Relaxed structures: NbMo3Se7Te

Biaxial strain was applied to NbMo3Se7Te in the (0001) plane. Positive strain is tensile. The atoms and the rest of the lattice relaxed, so that the only stress is the imposed one.

NbMo3Se7Te (P3m1), -2% biaxial strain in the (0001) plane, relaxed in r2SCAN+D3(BJ) (VASP):
{"group": "P3m1", "cell": {"a": 3.303, "c": 26.284}, "sites": [["Mo", "1a", 0, 0, 0.8734], ["Mo", "1c", "2/3", "1/3", 0.1176], ["Mo", "1c", "2/3", "1/3", 0.6264], ["Nb", "1a", 0, 0, 0.3793], ["Se", "1a", 0, 0, 0.0553], ["Se", "1a", 0, 0, 0.5634], ["Se", "1a", 0, 0, 0.6894], ["Se", "1c", "2/3", "1/3", 0.314], ["Se", "1c", "2/3", "1/3", 0.4444], ["Se", "1c", "2/3", "1/3", 0.8104], ["Se", "1c", "2/3", "1/3", 0.9364], ["Te", "1a", 0, 0, 0.1901]]}

NbMo3Se7Te (P3m1), -2% biaxial strain in the (0001) plane, relaxed in rev-vdW-DF2 (VASP):
{"group": "P3m1", "cell": {"a": 3.302, "c": 26.318}, "sites": [["Mo", "1a", 0, 0, 0.8733], ["Mo", "1c", "2/3", "1/3", 0.118], ["Mo", "1c", "2/3", "1/3", 0.6262], ["Nb", "1a", 0, 0, 0.3791], ["Se", "1a", 0, 0, 0.0549], ["Se", "1a", 0, 0, 0.5625], ["Se", "1a", 0, 0, 0.6899], ["Se", "1c", "2/3", "1/3", 0.313], ["Se", "1c", "2/3", "1/3", 0.4451], ["Se", "1c", "2/3", "1/3", 0.8096], ["Se", "1c", "2/3", "1/3", 0.937], ["Te", "1a", 0, 0, 0.1913]]}

NbMo3Se7Te (P3m1), -1% biaxial strain in the (0001) plane, relaxed in r2SCAN+D3(BJ) (VASP):
{"group": "P3m1", "cell": {"a": 3.337, "c": 26.169}, "sites": [["Mo", "1a", 0, 0, 0.8735], ["Mo", "1c", "2/3", "1/3", 0.1174], ["Mo", "1c", "2/3", "1/3", 0.6266], ["Nb", "1a", 0, 0, 0.3792], ["Se", "1a", 0, 0, 0.0554], ["Se", "1a", 0, 0, 0.5637], ["Se", "1a", 0, 0, 0.6895], ["Se", "1c", "2/3", "1/3", 0.3141], ["Se", "1c", "2/3", "1/3", 0.4441], ["Se", "1c", "2/3", "1/3", 0.8106], ["Se", "1c", "2/3", "1/3", 0.9363], ["Te", "1a", 0, 0, 0.1897]]}

NbMo3Se7Te (P3m1), -1% biaxial strain in the (0001) plane, relaxed in rev-vdW-DF2 (VASP):
{"group": "P3m1", "cell": {"a": 3.336, "c": 26.187}, "sites": [["Mo", "1a", 0, 0, 0.8735], ["Mo", "1c", "2/3", "1/3", 0.1176], ["Mo", "1c", "2/3", "1/3", 0.6265], ["Nb", "1a", 0, 0, 0.379], ["Se", "1a", 0, 0, 0.0549], ["Se", "1a", 0, 0, 0.5629], ["Se", "1a", 0, 0, 0.6901], ["Se", "1c", "2/3", "1/3", 0.3131], ["Se", "1c", "2/3", "1/3", 0.4447], ["Se", "1c", "2/3", "1/3", 0.8099], ["Se", "1c", "2/3", "1/3", 0.937], ["Te", "1a", 0, 0, 0.1907]]}

NbMo3Se7Te (P3m1), +1% biaxial strain in the (0001) plane, relaxed in r2SCAN+D3(BJ) (VASP):
{"group": "P3m1", "cell": {"a": 3.404, "c": 25.949}, "sites": [["Mo", "1a", 0, 0, 0.8735], ["Mo", "1c", "2/3", "1/3", 0.1172], ["Mo", "1c", "2/3", "1/3", 0.6269], ["Nb", "1a", 0, 0, 0.379], ["Se", "1a", 0, 0, 0.0556], ["Se", "1a", 0, 0, 0.5643], ["Se", "1a", 0, 0, 0.6894], ["Se", "1c", "2/3", "1/3", 0.3143], ["Se", "1c", "2/3", "1/3", 0.4437], ["Se", "1c", "2/3", "1/3", 0.8109], ["Se", "1c", "2/3", "1/3", 0.936], ["Te", "1a", 0, 0, 0.1891]]}

NbMo3Se7Te (P3m1), +1% biaxial strain in the (0001) plane, relaxed in rev-vdW-DF2 (VASP):
{"group": "P3m1", "cell": {"a": 3.403, "c": 25.95}, "sites": [["Mo", "1a", 0, 0, 0.8736], ["Mo", "1c", "2/3", "1/3", 0.1174], ["Mo", "1c", "2/3", "1/3", 0.6269], ["Nb", "1a", 0, 0, 0.3788], ["Se", "1a", 0, 0, 0.0551], ["Se", "1a", 0, 0, 0.5635], ["Se", "1a", 0, 0, 0.6901], ["Se", "1c", "2/3", "1/3", 0.3133], ["Se", "1c", "2/3", "1/3", 0.4442], ["Se", "1c", "2/3", "1/3", 0.8102], ["Se", "1c", "2/3", "1/3", 0.9368], ["Te", "1a", 0, 0, 0.1901]]}

NbMo3Se7Te (P3m1), +2% biaxial strain in the (0001) plane, relaxed in r2SCAN+D3(BJ) (VASP):
{"group": "P3m1", "cell": {"a": 3.438, "c": 25.85}, "sites": [["Mo", "1a", 0, 0, 0.8735], ["Mo", "1c", "2/3", "1/3", 0.1171], ["Mo", "1c", "2/3", "1/3", 0.627], ["Nb", "1a", 0, 0, 0.379], ["Se", "1a", 0, 0, 0.0558], ["Se", "1a", 0, 0, 0.5646], ["Se", "1a", 0, 0, 0.6894], ["Se", "1c", "2/3", "1/3", 0.3145], ["Se", "1c", "2/3", "1/3", 0.4435], ["Se", "1c", "2/3", "1/3", 0.8111], ["Se", "1c", "2/3", "1/3", 0.9358], ["Te", "1a", 0, 0, 0.1888]]}

NbMo3Se7Te (P3m1), +2% biaxial strain in the (0001) plane, relaxed in rev-vdW-DF2 (VASP):
{"group": "P3m1", "cell": {"a": 3.437, "c": 25.84}, "sites": [["Mo", "1a", 0, 0, 0.8736], ["Mo", "1c", "2/3", "1/3", 0.1173], ["Mo", "1c", "2/3", "1/3", 0.627], ["Nb", "1a", 0, 0, 0.3787], ["Se", "1a", 0, 0, 0.0552], ["Se", "1a", 0, 0, 0.5638], ["Se", "1a", 0, 0, 0.6901], ["Se", "1c", "2/3", "1/3", 0.3134], ["Se", "1c", "2/3", "1/3", 0.444], ["Se", "1c", "2/3", "1/3", 0.8104], ["Se", "1c", "2/3", "1/3", 0.9367], ["Te", "1a", 0, 0, 0.1899]]}

NbMo3Se7Te (P3m1), +2% biaxial strain in the (0001) plane, other dimensions held, relaxed in r2SCAN+D3(BJ) (VASP):
{"group": "P3m1", "cell": {"a": 3.438, "c": 26.058}, "sites": [["Mo", "1a", 0, 0, 0.8736], ["Mo", "1c", "2/3", "1/3", 0.1172], ["Mo", "1c", "2/3", "1/3", 0.627], ["Nb", "1a", 0, 0, 0.3789], ["Se", "1a", 0, 0, 0.0562], ["Se", "1a", 0, 0, 0.565], ["Se", "1a", 0, 0, 0.6889], ["Se", "1c", "2/3", "1/3", 0.3148], ["Se", "1c", "2/3", "1/3", 0.4429], ["Se", "1c", "2/3", "1/3", 0.8116], ["Se", "1c", "2/3", "1/3", 0.9355], ["Te", "1a", 0, 0, 0.1883]]}

NbMo3Se7Te (P3m1), +2% biaxial strain in the (0001) plane, other dimensions held, relaxed in rev-vdW-DF2 (VASP):
{"group": "P3m1", "cell": {"a": 3.437, "c": 26.065}, "sites": [["Mo", "1a", 0, 0, 0.8737], ["Mo", "1c", "2/3", "1/3", 0.1175], ["Mo", "1c", "2/3", "1/3", 0.6269], ["Nb", "1a", 0, 0, 0.3786], ["Se", "1a", 0, 0, 0.0558], ["Se", "1a", 0, 0, 0.5641], ["Se", "1a", 0, 0, 0.6895], ["Se", "1c", "2/3", "1/3", 0.3138], ["Se", "1c", "2/3", "1/3", 0.4434], ["Se", "1c", "2/3", "1/3", 0.811], ["Se", "1c", "2/3", "1/3", 0.9363], ["Te", "1a", 0, 0, 0.1894]]}
